Relaxed structures from a DFT study of Cr on La's site in La2O3 (P-3m1)

They can include metastable forms and reference structures, such as a clean host or a free molecule. Learned potentials proposed many of the starting structures, and made any amorphous part.

A periodic cell (CrLa23O36, charge +3), relaxed in r2SCAN:
60
Lattice="7.8705 0 -6.1266 -3.9353 6.8161 -6.1266 3.9353 6.8161 6.1266" pbc="T T T"
O 5.891 5.898 -8.491
O 1.926 5.853 -8.327
O 3.945 9.086 -8.315
La 3.935 4.601 -7.646
La 1.875 7.939 -7.342
La 5.967 7.875 -7.331
O 5.681 3.808 -6.247
O 7.637 13.237 -6.248
O 2.06 3.463 -6.096
O 7.747 6.702 -6.08
O 3.994 6.856 -6.106
O -0.031 6.985 -6.083
O 1.973 10.147 -6.112
O 5.841 10.255 -6.104
La 3.924 2.386 -4.736
La -2.056 5.612 -4.74
La 5.869 5.634 -4.602
La -0.02 9.137 -4.606
La 5.961 12.487 -4.603
La 1.925 5.653 -4.527
La 3.936 9.089 -4.502
La 7.919 9.061 -4.525
O 6.485 1.513 -4.309
O 7.904 3.848 -4.318
O -2.591 8.27 -4.332
O -0.082 4.541 -4.015
Cr 7.871 2.272 -3.867
O 3.908 4.575 -3.916
O 5.903 7.942 -3.934
O 1.963 7.957 -3.932
O 7.863 11.319 -3.915
O 3.941 11.367 -3.935
O 4.125 2.177 -2.361
O 9.662 5.56 -2.364
O 0.003 2.273 -2.17
O 6.079 5.628 -2.2
O -0.131 8.957 -2.204
O 1.9 5.672 -2.122
O 7.917 9.034 -2.119
O 3.937 9.091 -2.068
O 1.99 12.56 -2.121
La 2.035 1.253 -1.539
La -0.132 4.544 -1.542
La 3.985 4.522 -1.52
La 9.909 7.837 -1.544
La 1.939 7.931 -1.521
La 5.937 7.936 -1.523
La -0.046 11.322 -1.518
La 3.932 11.398 -1.521
La 7.909 4.635 -1.211
O 2.422 3.409 -0.12
O 3.943 6.711 0.03
O 8.033 6.761 0.041
O 1.873 10.267 0.03
La 2.072 5.633 1.388
La 3.939 9.088 1.478
La 5.897 5.734 1.6
O 2.015 7.883 2.111
O 5.943 8.025 2.115
O 3.977 4.55 2.212

A periodic cell (CrLa23O36, charge +1, atomic moments summing to 1.8 μB), relaxed in r2SCAN:
60
Lattice="7.8705 0 -6.1266 -3.9353 6.8161 -6.1266 3.9353 6.8161 6.1266" pbc="T T T"
O 5.919 5.792 -8.435
O 1.91 5.8 -8.307
O 3.939 9.086 -8.195
La 3.936 4.568 -7.638
La 5.905 7.905 -7.49
La 1.93 7.976 -7.495
O 5.683 3.71 -6.26
O 7.715 13.282 -6.261
O 2.034 3.442 -6.133
O 7.787 6.676 -6.078
O 3.978 6.835 -6.13
O -0.083 6.957 -6.075
O 1.962 10.175 -6.129
O 5.868 10.253 -6.127
La 3.984 2.337 -4.688
La -2.049 5.686 -4.69
La 5.927 5.606 -4.613
La 1.949 5.668 -4.583
La -0.072 9.105 -4.613
La 3.935 9.089 -4.569
La 7.893 9.075 -4.581
La 5.957 12.55 -4.613
O 6.324 1.409 -4.054
O 7.896 4.039 -4.056
O -2.417 8.176 -4.066
O -0.057 4.548 -4.012
O 5.902 7.938 -3.958
O 1.958 7.959 -3.959
O 3.948 11.367 -3.959
Cr 7.872 2.269 -3.898
O 3.925 4.565 -3.938
O 7.861 11.338 -3.935
O 4.024 2.206 -2.305
O 9.737 5.636 -2.307
O 0.002 2.273 -2.183
O 1.913 5.683 -2.178
O 6.04 5.67 -2.181
O -0.074 8.973 -2.183
O 7.898 9.04 -2.177
O 1.999 12.546 -2.177
O 3.938 9.088 -2.127
La 2.004 1.214 -1.519
La -0.083 4.535 -1.513
La 3.961 4.536 -1.518
La 1.955 7.934 -1.534
La 5.928 7.946 -1.526
La 9.89 7.884 -1.518
La -0.019 11.344 -1.517
La 3.93 11.382 -1.532
La 7.912 4.565 -1.369
O 2.347 3.46 -0.128
O 3.936 6.741 -0.007
O 1.903 10.258 -0.011
O 8.04 6.818 0.051
La 1.998 5.601 1.439
La 5.906 5.708 1.544
La 3.938 9.088 1.473
O 1.995 7.9 2.111
O 5.936 8.002 2.114
O 3.962 4.545 2.187

A periodic cell (CrLa23O36, charge -1, atomic moments summing to 3.4 μB), relaxed in r2SCAN:
60
Lattice="7.8705 0 -6.1266 -3.9353 6.8161 -6.1266 3.9353 6.8161 6.1266" pbc="T T T"
O 5.949 5.733 -8.341
O 1.91 5.752 -8.344
O 3.963 9.081 -7.717
La 3.935 4.544 -7.637
La 5.944 7.904 -7.584
La 1.943 7.958 -7.599
O 5.654 3.54 -6.284
O 3.929 6.609 -6.08
O 7.852 6.67 -6.081
O -0.095 6.867 -6.079
O 6.09 10.343 -6.062
La 3.945 9.09 -4.731
La 4.033 2.253 -4.604
La 5.892 5.583 -4.622
La -1.973 5.74 -4.62
La 1.966 5.666 -4.618
La -0.056 9.129 -4.63
La 7.878 9.106 -4.623
La 5.99 12.544 -4.635
Cr 7.917 2.252 -4.125
O 5.882 7.934 -4.063
O 1.973 7.981 -4.054
O 3.959 11.353 -4.071
O -0.024 4.527 -3.968
O -2.183 8.081 -3.952
O 6.159 1.332 -3.931
O 7.821 4.235 -3.934
O 3.908 4.501 -3.921
O 7.918 11.365 -3.924
O 3.936 9.093 -2.271
O 3.957 2.208 -2.194
O 0.001 2.257 -2.166
O 1.928 5.717 -2.214
O 5.967 5.706 -2.183
O 9.757 5.68 -2.216
O -0.008 9.014 -2.189
O 7.854 9.039 -2.229
O 2.014 12.515 -2.226
La 2.005 7.954 -1.562
La 5.886 7.976 -1.566
La 3.938 11.345 -1.571
La 1.947 1.143 -1.485
La -0.004 4.507 -1.48
La 3.921 4.546 -1.501
La 7.875 4.572 -1.461
La 9.85 7.965 -1.494
La -0.002 11.367 -1.513
O 2.182 3.556 -0.121
O 3.951 6.865 -0.073
O 1.996 10.204 -0.055
O 5.844 10.242 -0.091
O 0.001 13.358 -0.131
O 5.736 3.499 0.045
O 7.999 6.885 0.046
La 1.892 5.61 1.518
La 5.888 5.69 1.508
La 3.934 9.083 1.495
O 1.979 7.921 2.14
O 5.921 7.983 2.139
O 3.906 4.579 2.191

A periodic cell (CrLa23O36, charge -3, atomic moments summing to 3.4 μB), relaxed in r2SCAN:
60
Lattice="7.8705 0 -6.1266 -3.9353 6.8161 -6.1266 3.9353 6.8161 6.1266" pbc="T T T"
Cr 3.941 8.129 -10.445
O 1.89 5.622 -8.37
O 6.063 5.748 -8.294
La 2.053 7.901 -7.793
La 5.829 8.003 -7.772
La 3.999 4.619 -7.701
O 3.896 9.232 -7.24
O 5.683 3.562 -6.303
O 3.87 6.583 -6.123
O -0.005 6.723 -6.143
O 6.203 10.352 -6.023
La 3.934 9.103 -4.774
La 5.895 5.612 -4.654
La 1.953 5.698 -4.674
La 0.002 9.221 -4.664
La 3.918 2.284 -4.638
La -1.919 5.7 -4.583
La 7.878 9.048 -4.647
La 6.006 12.424 -4.632
O 5.895 1.173 -4.163
O 5.864 7.942 -4.088
O 1.963 8.01 -4.081
O -1.955 8.063 -4.102
O 3.931 11.356 -4.078
O 3.9 4.513 -3.968
O 7.995 11.28 -3.963
O 0.019 4.507 -3.918
O 7.862 4.64 -3.851
O 1.948 5.757 -2.253
O 3.909 9.097 -2.253
O 3.993 2.232 -2.19
O 5.853 5.75 -2.234
O -0.01 9.099 -2.216
O 7.841 9.065 -2.202
O 2.001 12.538 -2.174
O 0.023 2.273 -2.085
O 9.823 5.761 -2.04
La 1.955 7.977 -1.57
La 5.873 7.999 -1.568
La 3.912 11.344 -1.551
La 3.909 4.566 -1.534
La 7.814 4.697 -1.507
La 0.01 11.399 -1.465
La 1.994 1.162 -1.427
La 0.068 4.537 -1.435
La 9.84 8.058 -1.403
O 2.175 3.617 -0.156
O 7.723 6.877 -0.056
O 2.019 10.179 -0.052
O 0.133 6.791 0.032
O 3.945 6.914 -0.003
O 5.816 10.194 -0.013
O 0.084 13.52 -0.01
O 5.606 3.702 0.103
La 5.868 5.723 1.508
La 3.936 9.084 1.537
La 1.915 5.684 1.584
O 5.895 8.005 2.24
O 3.892 4.627 2.276
O 1.999 7.966 2.256

A periodic cell (CrLa23O36, charge -2, atomic moments summing to 3.9 μB), relaxed in r2SCAN:
60
Lattice="7.8705 0 -6.1266 -3.9353 6.8161 -6.1266 3.9353 6.8161 6.1266" pbc="T T T"
O 1.923 5.695 -8.335
O 5.947 5.716 -8.299
O 3.937 9.08 -7.728
La 3.943 4.53 -7.637
La 1.924 7.923 -7.624
La 5.962 7.939 -7.622
O 5.612 3.508 -6.276
O 3.892 6.607 -6.076
O -0.069 6.831 -6.119
O 6.109 10.273 -6.077
La 3.94 9.085 -4.757
La 4.013 2.244 -4.596
La 5.889 5.58 -4.634
La 1.963 5.671 -4.635
La -1.979 5.774 -4.595
La -0.071 9.145 -4.639
La 7.88 9.083 -4.636
La 5.999 12.538 -4.633
O 5.88 7.924 -4.069
O 1.964 7.984 -4.073
O 3.978 11.351 -4.081
Cr 7.881 2.241 -3.959
O 6.013 1.192 -3.936
O 7.848 4.413 -3.929
O -0.024 4.536 -3.946
O 3.899 4.504 -3.931
O -2.061 8.037 -3.94
O 7.929 11.35 -3.938
O 3.938 9.092 -2.31
O 3.939 2.219 -2.17
O 1.931 5.727 -2.229
O 5.932 5.713 -2.202
O 9.788 5.696 -2.166
O 0.022 9.047 -2.212
O 7.851 9.035 -2.233
O 2.027 12.504 -2.234
O 0 2.271 -2.15
La 2.005 7.968 -1.559
La 5.877 7.971 -1.559
La 3.933 11.329 -1.565
La 1.934 1.129 -1.455
La 0.022 4.518 -1.459
La 3.92 4.542 -1.507
La 7.857 4.589 -1.499
La 9.852 7.983 -1.464
La 0.007 11.373 -1.504
O 2.19 3.612 -0.151
O 0.057 13.342 -0.162
O 3.968 6.907 -0.084
O 2.034 10.157 -0.076
O 5.814 10.213 -0.08
O 5.752 3.545 0.047
O 0.019 6.747 0.002
O 7.924 6.875 0.008
La 1.888 5.614 1.538
La 5.91 5.69 1.49
La 3.934 9.088 1.499
O 3.919 4.599 2.19
O 1.988 7.927 2.178
O 5.905 7.974 2.18

A periodic cell (CrLa23O36, atomic moments summing to 2.7 μB), relaxed in r2SCAN:
60
Lattice="7.8705 0 -6.1266 -3.9353 6.8161 -6.1266 3.9353 6.8161 6.1266" pbc="T T T"
O 5.928 5.74 -8.385
O 1.909 5.788 -8.325
O 3.978 9.065 -8.18
La 3.931 4.557 -7.642
La 1.941 7.986 -7.559
La 5.93 7.893 -7.539
O 5.667 3.631 -6.272
O 7.785 13.352 -6.255
O 1.982 3.45 -6.174
O 7.823 6.664 -6.08
O 3.951 6.798 -6.138
O -0.085 6.916 -6.084
O 5.905 10.262 -6.127
La -2.014 5.717 -4.652
La 4.018 2.304 -4.648
La 5.934 5.585 -4.605
La 1.959 5.67 -4.6
La -0.073 9.092 -4.611
La 3.941 9.087 -4.611
La 7.882 9.093 -4.607
La 5.955 12.582 -4.622
O 6.198 1.396 -3.993
O 7.832 4.161 -3.988
O -0.035 4.542 -3.991
O 5.904 7.932 -3.985
O 1.959 7.963 -3.976
O -2.227 8.085 -3.968
O 3.95 11.37 -3.989
O 7.866 11.358 -3.951
Cr 7.922 2.241 -3.926
O 3.922 4.553 -3.932
O 9.754 5.655 -2.264
O 3.976 2.222 -2.249
O -0.003 2.267 -2.178
O 1.92 5.691 -2.188
O 5.998 5.688 -2.161
O -0.033 9.006 -2.163
O 7.879 9.047 -2.209
O 3.94 9.09 -2.18
O 1.998 12.527 -2.199
La 1.981 1.18 -1.503
La -0.052 4.525 -1.493
La 3.937 4.54 -1.5
La 1.976 7.942 -1.526
La 9.864 7.92 -1.507
La 5.914 7.959 -1.53
La -0.01 11.363 -1.505
La 3.937 11.371 -1.542
La 7.892 4.55 -1.427
O 2.247 3.48 -0.122
O 5.896 3.386 -0.025
O 3.941 6.789 -0.035
O 8.024 6.854 0.04
O 1.946 10.235 -0.028
La 1.93 5.594 1.48
La 5.9 5.699 1.524
La 3.933 9.085 1.482
O 1.978 7.91 2.123
O 5.925 7.985 2.125
O 3.94 4.547 2.178

A periodic cell (CrLa23O36, charge +2, atomic moments summing to 0.9 μB), relaxed in r2SCAN:
60
Lattice="7.8705 0 -6.1266 -3.9353 6.8161 -6.1266 3.9353 6.8161 6.1266" pbc="T T T"
O 5.895 5.842 -8.467
O 1.912 5.84 -8.325
O 3.918 9.074 -8.251
La 3.924 4.587 -7.649
La 5.928 7.885 -7.416
La 1.886 7.958 -7.397
O 5.678 3.76 -6.255
O 7.668 13.269 -6.244
O 2.047 3.471 -6.105
O 7.756 6.687 -6.077
O 3.978 6.846 -6.11
O -0.048 6.978 -6.075
O 1.979 10.166 -6.112
O 5.844 10.243 -6.11
La 3.939 2.38 -4.714
La -2.065 5.655 -4.71
La 5.913 5.613 -4.604
La -0.05 9.118 -4.591
La 5.946 12.51 -4.612
La 1.93 5.659 -4.535
La 3.936 9.086 -4.517
La 7.907 9.061 -4.538
O 6.409 1.481 -4.176
O 7.941 3.937 -4.16
O -2.495 8.26 -4.164
O -0.082 4.549 -4.018
Cr 7.853 2.256 -3.857
O 3.919 4.579 -3.921
O 5.901 7.935 -3.938
O 1.959 7.957 -3.931
O 7.855 11.326 -3.927
O 3.94 11.363 -3.931
O 4.08 2.19 -2.345
O 9.715 5.604 -2.333
O -0.003 2.274 -2.175
O 6.07 5.648 -2.191
O -0.098 8.965 -2.171
O 1.902 5.669 -2.132
O 7.91 9.036 -2.135
O 3.937 9.091 -2.072
O 1.996 12.564 -2.133
La 2.019 1.248 -1.531
La -0.118 4.537 -1.532
La 3.979 4.532 -1.516
La 1.948 7.921 -1.518
La 5.935 7.939 -1.528
La 9.902 7.855 -1.531
La -0.022 11.341 -1.517
La 3.928 11.396 -1.522
La 7.922 4.596 -1.308
O 2.398 3.419 -0.126
O 3.955 6.716 0.011
O 1.883 10.269 0.02
O 8.032 6.785 0.054
La 2.044 5.602 1.422
La 3.93 9.093 1.484
La 5.903 5.728 1.585
O 2.003 7.882 2.1
O 5.935 8.024 2.106
O 3.979 4.544 2.206

A periodic cell (CrLa23O36, atomic moments summing to 2.6 μB), relaxed in r2SCAN:
60
Lattice="7.8705 0 -6.1266 -3.9353 6.8161 -6.1266 3.9353 6.8161 6.1266" pbc="T T T"
O 5.952 5.772 -8.397
O 1.908 5.767 -8.323
O 3.939 9.084 -7.736
La 3.949 4.547 -7.647
La 5.908 7.903 -7.54
La 1.929 7.97 -7.546
O 5.687 3.589 -6.269
O 3.992 6.612 -6.071
O 7.844 6.633 -6.072
O -0.136 6.926 -6.075
O 6.053 10.372 -6.07
La 3.995 2.275 -4.653
La -1.994 5.729 -4.659
La 3.935 9.085 -4.701
La 5.898 5.593 -4.637
La 1.978 5.651 -4.626
La -0.072 9.136 -4.637
La 7.89 9.104 -4.622
La 5.991 12.533 -4.638
Cr 7.871 2.274 -4.122
O 5.886 7.943 -4.054
O 1.969 7.968 -4.054
O 3.954 11.345 -4.056
O 7.881 4.086 -3.955
O -0.029 4.54 -4.02
O -2.37 8.174 -3.955
O 6.299 1.374 -3.95
O 3.922 4.512 -3.93
O 7.915 11.361 -3.93
O 3.994 2.188 -2.265
O 9.742 5.673 -2.268
O 0.004 2.272 -2.198
O 1.929 5.705 -2.231
O 6.022 5.688 -2.196
O -0.046 8.981 -2.194
O 7.875 9.035 -2.229
O 3.938 9.081 -2.234
O 2.017 12.518 -2.226
La 1.983 7.939 -1.578
La 5.911 7.968 -1.578
La 3.925 11.348 -1.583
La 1.967 1.167 -1.52
La -0.019 4.522 -1.521
La 3.94 4.534 -1.519
La 9.875 7.938 -1.52
La -0.007 11.362 -1.517
La 7.914 4.566 -1.416
O 2.238 3.51 -0.149
O 3.931 6.796 -0.056
O 1.962 10.238 -0.06
O 5.928 10.217 -0.057
O -0.039 13.35 -0.144
O 5.702 3.457 0.055
O 8.043 6.878 0.054
La 1.946 5.622 1.47
La 5.878 5.682 1.507
La 3.938 9.084 1.466
O 1.988 7.918 2.106
O 5.919 7.979 2.111
O 3.917 4.567 2.199

A periodic cell (CrLa23O36, charge -1, atomic moments summing to 3.3 μB), relaxed in r2SCAN:
60
Lattice="7.8705 0 -6.1266 -3.9353 6.8161 -6.1266 3.9353 6.8161 6.1266" pbc="T T T"
O 3.969 6.96 -12.072
O 3.942 9.023 -8.53
O 1.92 5.724 -8.4
O 5.925 5.726 -8.354
La 3.927 4.582 -7.7
La 1.98 7.982 -7.697
La 5.899 7.982 -7.677
O 5.645 3.579 -6.31
O 1.93 3.479 -6.164
O 3.883 6.901 -6.215
O 2.045 10.167 -6.231
O 5.809 10.182 -6.199
O 0.036 6.83 -6.126
La 3.915 9.113 -4.659
La 5.86 12.51 -4.683
La 3.956 2.33 -4.648
La -1.946 5.681 -4.637
La 1.945 5.728 -4.628
La 5.93 5.653 -4.646
La -0.026 9.147 -4.645
La 7.863 9.064 -4.633
Cr 7.887 1.424 -4.283
O 5.931 1.182 -4.111
O -1.962 7.996 -4.059
O 7.849 11.354 -4.059
O 3.916 4.603 -3.973
O 7.917 4.723 -4.009
O 5.886 7.946 -4.007
O 1.942 8 -3.966
O 3.895 11.393 -3.978
O 0.014 4.561 -3.931
O 3.966 2.279 -2.23
O 1.945 5.739 -2.183
O 5.935 5.699 -2.195
O -0.013 9.149 -2.19
O 3.937 9.119 -2.202
O 7.85 9.094 -2.22
O -0.004 2.324 -2.133
O 9.887 5.748 -2.075
O 1.952 12.588 -2.118
La 7.881 4.493 -1.665
La 0.006 4.576 -1.453
La 3.937 4.568 -1.544
La 1.964 7.991 -1.534
La 5.897 7.962 -1.549
La 0.029 11.386 -1.515
La 3.935 11.394 -1.537
La 1.972 1.257 -1.431
La 9.841 8.068 -1.433
O 2.244 3.541 -0.166
O 0.007 6.89 -0.069
O 3.986 6.885 0.002
O 7.809 6.898 0.038
O 1.985 10.25 -0.035
La 1.997 5.704 1.524
La 5.922 5.788 1.51
La 3.942 9.12 1.518
O 3.983 4.594 2.191
O 1.977 7.986 2.185
O 5.896 8.025 2.199

A periodic cell (CrLa23O36, charge -2, atomic moments summing to 3.9 μB), relaxed in r2SCAN:
60
Lattice="7.8705 0 -6.1266 -3.9353 6.8161 -6.1266 3.9353 6.8161 6.1266" pbc="T T T"
O 1.92 5.665 -8.347
O 5.933 5.695 -8.304
La 1.925 7.904 -7.681
La 3.932 4.507 -7.648
La 5.947 7.918 -7.644
O 3.925 9.081 -7.488
O 5.639 3.476 -6.295
O 3.885 6.536 -6.073
O -0.073 6.777 -6.142
O 6.158 10.294 -6.088
La 3.914 9.077 -4.794
La 5.825 5.598 -4.653
La 1.938 5.654 -4.656
La -0.076 9.139 -4.657
La 4.009 2.217 -4.597
La -1.978 5.695 -4.62
La 7.864 9.077 -4.649
La 5.989 12.523 -4.645
Cr 8.239 2.482 -4.133
O 5.85 7.927 -4.091
O 1.947 7.97 -4.102
O 3.959 11.333 -4.112
O 7.761 4.435 -3.951
O -0.034 4.5 -3.953
O -2.092 7.933 -3.97
O 5.991 1.165 -3.924
O 3.876 4.47 -3.94
O 7.917 11.342 -3.934
O 3.913 9.075 -2.302
O -0.011 2.248 -2.156
O 3.922 2.207 -2.166
O 1.906 5.71 -2.245
O 5.886 5.705 -2.209
O 9.745 5.686 -2.184
O 0 9.027 -2.244
O 7.829 9.018 -2.239
O 2.009 12.48 -2.248
La 1.976 7.945 -1.583
La 5.861 7.966 -1.58
La 3.921 11.314 -1.592
La 1.919 1.1 -1.48
La -0.003 4.495 -1.474
La 3.883 4.532 -1.519
La 7.823 4.596 -1.504
La 9.835 7.968 -1.475
La -0.025 11.357 -1.537
O 2.121 3.571 -0.157
O 0.025 13.349 -0.174
O 3.916 6.874 -0.068
O 1.996 10.152 -0.069
O 5.801 10.192 -0.086
O 0.01 6.771 -0.02
O 7.88 6.848 -0.021
O 5.668 3.562 0.056
La 1.882 5.626 1.526
La 5.878 5.671 1.476
La 3.925 9.063 1.492
O 3.887 4.592 2.175
O 1.974 7.923 2.176
O 5.899 7.96 2.164

A periodic cell (CrLa23O36, charge -2, atomic moments summing to 3.9 μB), relaxed in r2SCAN:
60
Lattice="7.8705 0 -6.1266 -3.9353 6.8161 -6.1266 3.9353 6.8161 6.1266" pbc="T T T"
O 2.004 5.679 -8.347
O 5.974 5.689 -8.264
La 1.982 7.933 -7.702
La 6.01 7.954 -7.707
La 3.993 4.515 -7.635
O 4.001 9.078 -7.362
O 5.808 3.415 -6.188
O 0.023 6.799 -6.175
O 3.928 6.524 -6.063
O 6.223 10.363 -6.058
La 3.969 9.121 -4.803
La 1.984 5.7 -4.666
La 5.848 5.685 -4.683
La 7.925 9.11 -4.658
La -0.03 9.16 -4.661
La 6.029 12.475 -4.67
La 3.919 2.245 -4.621
La -1.925 5.748 -4.601
Cr 7.128 2.7 -4.396
O 2.002 8.017 -4.11
O 5.908 7.982 -4.096
O 3.999 11.361 -4.08
O 5.971 1.117 -4.02
O 0.017 4.54 -3.951
O 3.905 4.493 -3.967
O 7.898 4.505 -4.042
O -1.891 7.95 -3.929
O 7.98 11.369 -3.917
O 5.929 5.735 -2.281
O 3.97 9.116 -2.277
O 3.957 2.205 -2.194
O 9.795 5.682 -2.202
O 1.972 5.751 -2.249
O 7.899 9.048 -2.222
O 0.071 9.103 -2.232
O 2.062 12.51 -2.232
O 0.017 2.276 -2.15
La 3.946 4.539 -1.553
La 7.845 4.579 -1.588
La 2.032 7.989 -1.593
La 5.91 7.974 -1.589
La 3.974 11.359 -1.584
La 1.951 1.135 -1.463
La 0.082 4.528 -1.477
La 9.88 7.95 -1.48
La 0.04 11.401 -1.54
O 2.182 3.588 -0.187
O 0.062 13.398 -0.178
O 7.839 6.843 -0.058
O 3.978 6.896 -0.073
O 5.901 10.178 -0.051
O 5.738 3.625 -0.001
O 0.069 6.841 -0.045
O 2.059 10.179 -0.049
La 1.962 5.676 1.486
La 5.926 5.691 1.465
La 3.947 9.101 1.493
O 3.932 4.611 2.166
O 2.021 7.945 2.179
O 5.892 7.97 2.19

A periodic cell (CrLa47O72, charge +3), relaxed in r2SCAN:
120
Lattice="-11.8058 -6.8161 0 0 -13.6322 0 -7.8705 0 12.2532" pbc="T T T"
O -5.972 -17.062 0.038
O -7.938 -13.66 0.039
O -5.845 -10.27 0.043
O -9.825 -10.149 0.042
O -3.88 -6.865 0.04
O -1.951 -3.334 0.04
O -11.794 -13.841 0.131
O -3.758 -13.52 0.134
O -8.056 -6.719 0.131
La -9.763 -14.781 1.444
La -3.961 -11.291 1.446
La -9.885 -8.006 1.447
La -2.048 -7.977 1.43
La -7.854 -4.46 1.432
La -1.903 -1.191 1.433
La -5.87 -14.751 1.532
La -11.806 -11.398 1.532
La -7.868 -11.361 1.51
La -5.933 -7.934 1.533
La -3.935 -4.544 1.493
O -10.433 -18.966 1.847
O -11.805 -16.59 1.852
O -1.372 -12.151 1.856
O -5.917 -5.657 2.142
O -1.981 -5.704 2.146
O -3.906 -2.272 2.144
O -7.817 -15.872 2.228
O -9.827 -12.51 2.165
O -5.896 -12.482 2.167
O -11.802 -9.15 2.227
O -7.887 -9.091 2.166
O -3.988 -9.058 2.228
Cr -11.804 -18.175 2.29
O -13.643 -14.848 3.847
O -13.767 -7.8 3.848
O -8.006 -4.619 3.847
O -9.957 -14.847 3.868
O -3.805 -11.424 3.869
O -9.845 -7.807 3.871
O -3.934 -4.545 3.94
O -11.801 -18.176 3.965
O -5.878 -14.757 3.981
O -11.808 -11.385 3.98
O -7.869 -11.359 3.963
O -5.922 -7.936 3.98
La -7.883 -15.921 4.61
La -13.787 -12.529 4.571
La -9.826 -12.526 4.582
La -5.88 -12.471 4.584
La -11.811 -9.071 4.612
La -7.901 -9.082 4.584
La -3.914 -9.091 4.61
La -5.924 -5.649 4.569
La -3.897 -2.27 4.569
La -13.856 -19.362 4.893
La -11.805 -15.804 4.894
La -9.751 -5.728 4.9
O -13.714 -17.06 6.095
O -15.652 -13.672 6.069
O -11.811 -13.716 6.105
O -7.931 -13.681 6.083
O -5.83 -10.252 6.085
O -13.783 -10.127 6.069
O -9.849 -10.147 6.087
O -15.663 -6.779 6.105
O -11.819 -6.756 6.098
O -7.936 -6.769 6.105
O -5.981 -3.464 6.07
O -9.881 -3.447 6.096
La -15.74 -11.36 7.584
La -7.87 -11.36 7.635
La -11.792 -11.34 7.622
La -5.89 -7.971 7.62
La -5.927 -1.138 7.62
La -15.793 -18.17 7.692
La -13.784 -14.73 7.693
La -9.806 -14.724 7.696
La -13.798 -7.98 7.693
La -9.816 -8.001 7.697
La -7.829 -4.553 7.694
La -11.806 -4.544 7.719
O -15.723 -15.896 8.286
O -11.801 -15.901 8.291
O -13.777 -12.459 8.262
O -9.831 -12.459 8.28
O -5.936 -12.511 8.277
O -15.771 -9.109 8.262
O -11.821 -9.076 8.289
O -7.84 -9.112 8.28
O -13.778 -5.679 8.293
O -9.836 -5.684 8.291
O -5.866 -5.694 8.263
O -7.872 -2.291 8.289
O -17.724 -14.751 10.034
O -11.81 -11.382 10.036
O -17.686 -7.947 10.034
O -15.754 -18.216 10.079
O -13.712 -14.709 10.137
O -9.866 -14.736 10.082
O -15.74 -11.358 10.08
O -7.869 -11.361 10.134
O -13.854 -7.927 10.137
O -9.796 -7.943 10.082
O -7.85 -4.626 10.138
O -11.806 -4.544 10.146
La -15.737 -15.897 10.735
La -11.781 -15.889 10.742
La -17.665 -12.533 10.723
La -13.76 -12.439 10.722
La -15.795 -9.104 10.723
La -11.812 -9.089 10.737
La -13.8 -5.665 10.742
La -9.838 -5.708 10.743
La -7.866 -2.278 10.736
La -17.742 -19.33 10.793
La -9.835 -12.457 10.795
La -7.835 -9.111 10.795
O -17.417 -16.837 12.172
O -10.157 -10.075 12.173
O -7.841 -0.351 12.173

A periodic cell (CrLa47O72, charge +1, atomic moments summing to 1.8 μB), relaxed in r2SCAN:
120
Lattice="-11.8058 -6.8161 0 0 -13.6322 0 -7.8705 0 12.2532" pbc="T T T"
O -5.947 -17.05 0.006
O -7.911 -13.666 0.008
O -9.847 -10.175 0.007
O -5.854 -10.245 0.008
O -3.906 -6.852 0.006
O -1.953 -3.37 0.004
O -11.808 -13.811 0.086
O -3.782 -13.547 0.087
O -8.026 -6.729 0.086
La -9.82 -14.833 1.467
La -5.888 -14.763 1.505
La -11.805 -11.38 1.505
La -7.87 -11.364 1.488
La -3.892 -11.316 1.466
La -1.983 -8.02 1.462
La -9.901 -7.939 1.467
La -5.918 -7.947 1.504
La -7.92 -4.501 1.462
La -3.934 -4.548 1.484
La -1.904 -1.118 1.461
O -11.8 -16.406 2.097
O -9.835 -12.53 2.132
O -5.878 -12.481 2.132
O -1.539 -12.243 2.098
O -7.9 -9.078 2.132
O -5.926 -5.666 2.13
O -1.97 -5.711 2.131
O -10.274 -5.438 2.097
O -3.908 -2.263 2.13
Cr -11.806 -18.178 2.248
O -7.844 -15.891 2.203
O -11.806 -9.121 2.202
O -3.962 -9.075 2.203
O -13.702 -14.812 3.891
O -9.906 -14.808 3.895
O -5.888 -14.761 3.944
O -11.806 -11.379 3.945
O -7.871 -11.362 3.921
O -3.869 -11.4 3.895
O -13.774 -7.871 3.89
O -9.839 -7.877 3.895
O -5.919 -7.944 3.944
O -7.943 -4.587 3.891
O -3.935 -4.546 3.916
O -11.807 -18.178 4.072
La -7.873 -15.911 4.606
La -13.782 -12.517 4.571
La -9.832 -12.515 4.575
La -5.891 -12.483 4.575
La -11.811 -9.086 4.606
La -7.889 -9.087 4.575
La -3.931 -9.088 4.606
La -5.916 -5.664 4.57
La -3.915 -2.272 4.569
La -13.809 -19.332 4.74
La -11.805 -15.866 4.741
La -9.806 -5.703 4.739
O -15.704 -20.424 6.105
O -13.766 -17.043 6.108
O -9.844 -17.048 6.108
O -11.804 -13.679 6.105
O -7.897 -13.652 6.073
O -13.782 -10.185 6.061
O -9.843 -10.193 6.074
O -5.875 -10.239 6.073
O -11.81 -6.81 6.11
O -7.912 -6.796 6.104
O -3.897 -6.832 6.061
O -5.935 -3.436 6.061
La -15.741 -11.362 7.59
La -11.794 -11.364 7.62
La -7.872 -11.362 7.625
La -9.832 -7.97 7.65
La -5.913 -7.962 7.619
La -5.907 -1.124 7.62
La -15.762 -18.177 7.651
La -13.777 -14.755 7.657
La -9.829 -14.754 7.651
La -13.789 -7.962 7.656
La -7.857 -4.553 7.654
La -11.807 -4.546 7.67
O -15.739 -15.893 8.268
O -11.809 -15.914 8.281
O -13.782 -12.477 8.263
O -9.826 -12.48 8.276
O -5.927 -12.494 8.277
O -15.757 -9.108 8.263
O -11.821 -9.093 8.268
O -7.864 -9.111 8.276
O -13.768 -5.679 8.282
O -9.845 -5.676 8.281
O -5.88 -5.684 8.263
O -7.862 -2.284 8.267
O -15.744 -18.21 10.046
O -17.738 -14.753 10.035
O -9.867 -14.754 10.045
O -11.807 -11.394 10.036
O -17.683 -7.938 10.036
O -9.812 -7.938 10.044
O -13.714 -14.724 10.105
O -15.741 -11.361 10.082
O -7.872 -11.362 10.115
O -13.845 -7.924 10.106
O -7.861 -4.621 10.104
O -11.807 -4.546 10.109
La -15.743 -15.901 10.728
La -11.781 -15.899 10.74
La -17.683 -12.528 10.724
La -13.761 -12.46 10.724
La -15.783 -9.096 10.725
La -11.811 -9.092 10.727
La -13.795 -5.662 10.74
La -9.846 -5.707 10.739
La -7.868 -2.277 10.727
La -17.731 -19.304 10.778
La -9.82 -12.486 10.777
La -7.871 -9.112 10.777
O -17.43 -16.892 12.145
O -10.107 -10.059 12.142
O -7.883 -0.316 12.142
